InGaAlAs3 (Pc)

InGaAlAs3 was derived from Ga2AlAs3 (P3m1; itself made from GaAs by substitution) by making a 2 + 2 superlattice of Ga and In (11-20) planes ({110} on the underlying cubic axes).

PBEsol: plane-wave DFT (GPAW), gave the structure
HSE06@PBE: hybrid DFT (GPAW), at the PBEsol geometry
PET-OMat-S: machine-learned potential, relaxed for itself

Computing times, on virtual CPUs of a shared server
Method | k-points | One run
PBEsol (GPAW) | 3×3×2 | 4.2 min on 4 CPUs
LAK (VASP) | 3×3×2 | not given
HSE06@PBE (GPAW) | 2×2×1 | 2.4 min on 4 CPUs
PET-OMat-S | n/a | under 1 s on 1 CPU
One run is the wall time to compute the 24-atom cell from scratch, at fixed geometry with those k-points, plus any analysis of its bands, orbitals and charges, which differs between methods.

data_InGaAlAs3
_symmetry_space_group_name_H-M 'Pc'
_symmetry_Int_Tables_number 7
_cell_length_a 10.054
_cell_length_b 8.24
_cell_length_c 7.114
_cell_angle_alpha 90
_cell_angle_beta 90.06
_cell_angle_gamma 90
loop_
_atom_site_label
_atom_site_fract_x
_atom_site_fract_y
_atom_site_fract_z
Al1 0.3335 0.3701 0.1652
Al2 0.3346 0.121 0.6668
In1 0.005 0.6303 0.0013
Ga1 0.0009 0.1192 0.0023
In2 0.6608 0.631 0.3327
Ga2 0.6662 0.1199 0.3333
As1 0.7467 0.3655 0.489
As2 0.7539 0.1146 0.0092
As3 0.4007 0.6248 0.3302
As4 0.4182 0.1242 0.3343
As5 0.0901 0.3627 0.1568
As6 0.0894 0.1127 0.6789

Property | Method and value
Band gap (eV) | PBEsol gives 0.46, HSE06@PBE gives 1.22
Formation energy (eV/atom) | PBEsol gives −0.300, PET-OMat-S gives −0.334
Volume per atom (Å³) | PBEsol gives 24.56, PET-OMat-S gives 25.51
Bulk modulus (GPa) | PET-OMat-S gives 57

In PBEsol the gap is direct in this ordered cell; the valence edge is mainly As p; the conduction edge is mainly As s and Ga s. The tight-binding model GFN1-xTB has no result, as it failed a test of convergence.

At 0 K, PET-OMat-S finds no imaginary vibration at the zone centre.